Crystal record: RuPdNi2Si2 (P4mm)

This crystal was modelled from PtPdNi2Si2 (P4mm) by replacing Pt by Ru.

Our DFT code relaxed the cell in r2SCAN, with our DFT code's soft PAW datasets, plane waves to 500 eV, Gaussian smearing of 0.1 eV. A copy was also relaxed with the hybrid HSE06 (our DFT code).

Computing times, on virtual CPUs of a shared AMD EPYC server
Method | k-points | One run
r2SCAN (our DFT code) | 11×11×6 | 66 s on 1 CPU
rMS-RPBEl (VASP) | 11×11×6 | not given
SCAN (VASP) | 11×11×6 | not given
HSE06 (our DFT code) | 9×9×5 | 48 s on 4 CPUs
One run is the wall time to compute the 6-atom cell from scratch, at fixed geometry with those k-points, plus any analysis of its bands, orbitals and charges, which differs between methods.

The properties listed below are for a state with no moment on Ni. The plasma energy is the unscreened one, from the bands' slopes on the Fermi surface, which was sampled on a fine grid of its own, and not on the k-mesh. It is not the plasmon's energy, which is shifted by transitions between bands. Among metals that have been measured, Drude fits to optical data mostly come within 10% of such values for simple and noble metals. They are up to about 40% lower for transition metals and their compounds, and lower still for strongly correlated ones. The mean over directions is a root mean square. The resistivity is only the part that phonons cause in a perfect, ordered crystal, by the Boltzmann equation with harmonic phonons and no thermal expansion. In tests, half of 74 compounds measured 1.1 to 2 times r2SCAN's value, or 1.2 to 2.1 times PBEsol's, in part from their defects. A quarter measured more, carbides often several times as much, and a few about a third less than was computed. The mean over directions is the inverse of the mean conductivity, and is near a polycrystal's value. HSE06 tends to make a metal's bands too wide and its moments too large, so a GGA is often nearer to measurement.

The crystal is tetragonal (P4mm). Its primitive cell in fractional coordinates:
a, b, c = 3.471, 3.471, 6.093 Å; α, β, γ = 90°, 90°, 90°
Si 0 0 0.7525
Si 0.5 0.5 0.2489
Ni 0.5 0 0.9993
Ni 0 0.5 0.9993
Pd 0 0 0.3588
Ru 0.5 0.5 0.6391

Property | Method and value
Formation energy (eV/atom) | r2SCAN gives −0.554, HSE06 gives −0.642
Volume per atom (Å³) | r2SCAN gives 12.23, HSE06 gives 12.10
Resistivity from phonons at 300 K (mean over directions), in μΩ cm | r2SCAN gives 45.7
Drude plasma energy (mean over directions), in eV | r2SCAN gives 2.31

It has no band gap in r2SCAN, and the states at the Fermi level are mainly Ru d and Ni d. It has none in HSE06 either.

At 0 K, r2SCAN finds no imaginary vibration in a supercell of 192 atoms.